Crystal record: Ga2SbTeSe3 (Cm)

This crystal was modelled from Ga2SbS4 (I4/m) by replacing S by Se, then replacing 25% of the Se by Te in an ordered pattern.

Method
We optimised the atoms and lattice with plane-wave r2SCAN in our DFT code, keeping the symmetry. For comparison we relaxed it with PBEsol (our DFT code) and the machine-learned potential PET-MAD-S 1.6.

Computing times, on virtual CPUs of a shared AMD EPYC server
Method | k-points | One run
r2SCAN (our DFT code) | 8×8×8 | 4.2 min on 1 CPU
PBEsol (our DFT code) | 8×8×8 | 2.5 min on 1 CPU
MVS (VASP) | 8×8×8 | not given
HSE06 (our DFT code) | 7×7×7 | 2.1 min on 12 CPUs
PET-MAD-S 1.6 | n/a | under 1 s on 1 CPU
One run is the wall time to compute the 7-atom cell from scratch, at fixed geometry with those k-points, plus any analysis of its bands, orbitals and charges, which differs between methods.

The density of states is a broadened average over interpolated bands, and can be 20% or more from the value at the Fermi level itself.

Properties
Method | Formation energy (eV/atom) | Volume per atom (Å³) | Density of states within 0.4 eV of E_F (states/eV per atom)
r2SCAN | −0.378 | 28.13 | 0.36
PBEsol | −0.297 | 25.95 | 0.34
PET-MAD-S 1.6 | −0.385 | 28.63 | n/a

It has no band gap in r2SCAN, and the states at the Fermi level are mainly Sb p. It has none in HSE06 either.

Stability
At 0 K, r2SCAN finds it unstable, with imaginary vibration at the zone centre (down to 44i cm⁻¹).

Structure
The crystal is monoclinic (Cm). Its primitive cell in fractional coordinates:
a, b, c = 6.57, 6.57, 6.237 Å; α, β, γ = 102.43°, 107.07°, 121.13°
Te 0.1958 0.338 0.5338
Se 0.8251 0.6498 0.4749
Se 0.6707 0.1714 0.8421
Se 0.3191 0.8367 0.1557
Ga 0.7437 0.2517 0.5005
Ga 0.2488 0.7568 0.5005
Sb 0.997 0.9956 0.9926